Relaxed structures: CsPb2Br5

One point defect at a time was put into CsPb2Br5: Br vacancy (4-fold site); Cs vacancy. The perfect cell has 32 atoms. Its lattice was held, and the atoms relaxed.

CsPb2Br5 (I4/mcm), relaxed in LDA (GPAW):
{"group": "I4/mcm", "cell": {"a": 8.255, "c": 14.551}, "sites": [["Br", "4c", 0, 0, 0], ["Br", "16l", 0.151, 0.349, 0.1323], ["Cs", "4a", 0, 0, 0.25], ["Pb", "8h", 0.1617, 0.3383, 0.5]]}

A neutral Br vacancy (4-fold site) in CsPb2Br5 (I4/mcm), 32-atom cell, relaxed in LDA (GPAW):
{"group": "C2/m", "cell": {"a": 11.674, "b": 14.551, "c": 11.674, "beta": 90.0}, "sites": [["Br", "2a", 0, 0, 0], ["Br", "2c", 0, 0, 0.5], ["Br", "2d", 0, 0.5, 0.5], ["Br", "8j", 0.0985, 0.1319, 0.2506], ["Br", "8j", 0.0991, 0.3665, 0.754], ["Br", "8j", 0.2464, 0.3672, 0.0972], ["Br", "8j", 0.2491, 0.132, 0.5997], ["Cs", "4g", 0, 0.247, 0], ["Cs", "4h", 0, 0.2512, 0.5], ["Pb", "4i", 0.0841, 0.5, 0.2464], ["Pb", "4i", 0.089, 0, 0.7496], ["Pb", "4i", 0.2493, 0.5, 0.9116], ["Pb", "4i", 0.2496, 0, 0.4136]]}

A neutral Cs vacancy in CsPb2Br5 (I4/mcm), 32-atom cell, relaxed in LDA (GPAW):
{"group": "C222", "cell": {"a": 11.674, "b": 14.551, "c": 11.674}, "sites": [["Br", "4g", 0, 0.2524, 0], ["Br", "4h", 0, 0.2498, 0.5], ["Br", "8l", 0.0989, 0.1185, 0.2497], ["Br", "8l", 0.1053, 0.3805, 0.2514], ["Br", "8l", 0.2476, 0.1191, 0.8963], ["Br", "8l", 0.2495, 0.1182, 0.5996], ["Cs", "2a", 0, 0, 0], ["Cs", "2c", 0, 0.5, 0.5], ["Cs", "2d", 0, 0, 0.5], ["Pb", "4k", 0.25, 0.25, 0.0823], ["Pb", "4k", 0.25, 0.25, 0.4103], ["Pb", "8l", 0.0862, 0.2536, 0.7525]]}
